Relaxed structures: LiLa2FeO6

In LiLa2FeO6, one O atom in 24 was replaced by F or S. All runs used one cell of 40 atoms, in which the atoms and the lattice relaxed.

F substituting for O in LiLa2FeO6 (R-3), 1 in 24, spin-polarized, not the ground state, relaxed in r2SCAN:
40
Lattice="-5.4097 -3.1416 4.3476 -5.4543 3.168 -4.3843 0.0011 -6.3165 -4.3711" pbc="T T T"
O -6.735 -5.284 -5.566
O -2.983 -3.272 -5.47
La -5.446 -3.154 -5.472
O -6.562 -0.98 -5.494
Li -8.155 -1.562 -4.396
Li -2.764 -1.596 -4.35
Li -5.459 3.161 -4.379
La -8.16 -4.726 -3.333
La -2.73 -4.746 -3.286
O -10.618 -4.606 -3.306
O -5.202 -4.601 -3.287
O -4.304 -2.105 -3.258
La -5.459 0.043 -3.3
O -7.943 0.137 -3.3
O -6.98 -6.866 -3.238
O -1.544 -6.91 -3.245
O -6.905 -2.608 -3.17
O -1.45 -2.64 -3.201
O -4.143 2.132 -3.229
Fe -2.691 -7.878 -2.208
Fe -10.858 -3.133 -2.224
Fe -5.389 -3.095 -2.245
O -6.703 -8.423 -1.186
O -9.392 -3.657 -1.225
O -4.001 -3.7 -1.202
O -9.327 0.645 -1.166
O -3.869 0.58 -1.174
La -5.376 -6.373 -1.107
O -2.923 -6.417 -1.109
F -6.63 -4.209 -1.095
O -5.699 -1.705 -1.088
O -0.235 -1.685 -1.111
La -2.714 -1.581 -1.123
La -8.149 -1.529 -1.13
Li -5.43 0.015 -0.022
O -7.848 -3.015 1.045
O -4.299 -5.307 1.079
La -5.383 -3.114 1.098
O -4.126 -0.992 1.156
Fe -8.131 -1.559 2.149

F substituting for O in LiLa2FeO6 (R-3), 1 in 24, spin-polarized, not the ground state, relaxed in PBEsol:
40
Lattice="-5.367 -3.1199 4.3074 -5.4186 3.1479 -4.3516 -0.0011 -6.2704 -4.3315" pbc="T T T"
O -6.697 -5.267 -5.504
La -5.422 -3.139 -5.458
O -2.99 -3.254 -5.399
O -6.514 -0.984 -5.431
Li -8.1 -1.548 -4.362
Li -2.73 -1.58 -4.325
Li -5.421 3.144 -4.349
La -8.115 -4.713 -3.307
La -2.691 -4.727 -3.261
O -10.552 -4.583 -3.292
O -5.152 -4.536 -3.283
O -7.896 0.127 -3.289
La -5.44 0.096 -3.289
O -1.503 -6.874 -3.21
O -6.904 -6.807 -3.188
O -1.466 -2.624 -3.158
O -4.292 -2.055 -3.235
O -4.107 2.145 -3.228
O -6.86 -2.609 -3.134
Fe -2.677 -7.823 -2.184
Fe -10.783 -3.11 -2.21
Fe -5.329 -3.047 -2.25
O -6.67 -8.389 -1.153
O -9.306 -3.63 -1.226
O -3.967 -3.647 -1.205
O -3.876 0.56 -1.191
O -9.291 0.651 -1.167
La -5.33 -6.358 -1.087
O -2.895 -6.362 -1.086
F -6.555 -4.217 -1.103
O -5.672 -1.722 -1.057
O -0.226 -1.663 -1.087
La -8.11 -1.51 -1.121
La -2.671 -1.541 -1.104
Li -5.392 0.016 -0.025
O -7.778 -2.996 1.015
O -4.271 -5.259 1.056
La -5.339 -3.086 1.098
O -4.089 -0.961 1.128
Fe -8.073 -1.55 2.127

S substituting for O in LiLa2FeO6 (R-3), 1 in 24, spin-polarized, not the ground state, relaxed in r2SCAN:
40
Lattice="-5.5614 -3.2151 4.4455 -5.5025 3.1684 -4.4048 -0.0111 -6.3505 -4.4009" pbc="T T T"
Fe -2.769 -4.761 -6.591
O -3.184 -3.307 -5.529
La -5.59 -3.205 -5.453
O -6.635 -0.959 -5.462
O -6.957 -5.339 -5.416
O -1.447 -5.325 -5.397
Li -5.526 -6.357 -4.377
Li -2.999 -1.704 -4.351
Li -5.51 3.111 -4.379
La -8.365 -4.883 -3.301
La -2.752 -4.826 -3.26
O -5.118 -4.558 -3.342
O -6.946 -2.725 -3.301
O -4.38 -2.001 -3.267
La -5.557 0.071 -3.321
O -1.509 -7.116 -3.199
O -10.828 -4.767 -3.17
O -1.526 -2.766 -3.198
O -7.044 -6.982 -3.059
O -8.058 -0.007 -3.139
Fe -5.445 -3.087 -2.269
Fe -0.031 -3.166 -2.199
Fe -8.25 1.542 -2.187
O -4.021 0.591 -1.279
O -3.01 -6.436 -1.183
O -4.023 -3.57 -1.187
O -5.84 -1.645 -1.167
O -0.277 -1.615 -1.23
La -2.748 -1.517 -1.183
O -9.663 -3.646 -1.11
La -8.276 -1.627 -1.069
O -9.539 0.664 -1.134
La -5.449 -6.661 -1.013
S -6.782 -4.279 -1.033
Li -2.785 -4.773 0.009
O -9.614 -1.097 1.046
O -4.455 -5.45 1.096
O -4.113 -1.068 1.099
La -5.422 -3.177 1.173
O -7.934 -3.089 1.237

S substituting for O in LiLa2FeO6 (R-3), 1 in 24, spin-polarized, not the ground state, relaxed in PBEsol:
40
Lattice="-5.526 -3.1874 4.4005 -5.4667 3.1423 -4.3584 -0.0095 -6.3014 -4.3587" pbc="T T T"
Fe -2.745 -4.72 -6.529
O -3.181 -3.276 -5.471
La -5.571 -3.177 -5.384
O -6.589 -0.95 -5.383
O -6.911 -5.297 -5.337
O -1.446 -5.29 -5.324
Li -5.486 -6.303 -4.33
Li -2.993 -1.675 -4.308
Li -5.471 3.089 -4.339
La -8.324 -4.86 -3.253
O -5.069 -4.524 -3.313
O -6.926 -2.731 -3.254
La -5.528 0.096 -3.292
O -1.473 -7.076 -3.173
La -2.725 -4.802 -3.228
O -1.536 -2.745 -3.168
O -4.369 -1.961 -3.228
O -10.772 -4.742 -3.136
O -8.007 -0.029 -3.094
O -6.975 -6.912 -3.009
Fe -5.411 -3.066 -2.237
Fe -0.033 -3.136 -2.188
Fe -8.192 1.526 -2.159
O -4.01 0.577 -1.286
O -2.981 -6.369 -1.182
O -3.989 -3.536 -1.162
O -0.269 -1.587 -1.23
La -2.724 -1.492 -1.186
O -9.587 -3.613 -1.106
La -8.216 -1.621 -1.065
O -5.818 -1.639 -1.128
O -9.488 0.668 -1.117
La -5.401 -6.623 -1.009
S -6.734 -4.266 -1.012
Li -2.771 -4.736 0.006
O -9.536 -1.081 1.008
O -4.436 -5.41 1.051
La -5.367 -3.144 1.145
O -4.074 -1.053 1.067
O -7.857 -3.069 1.213
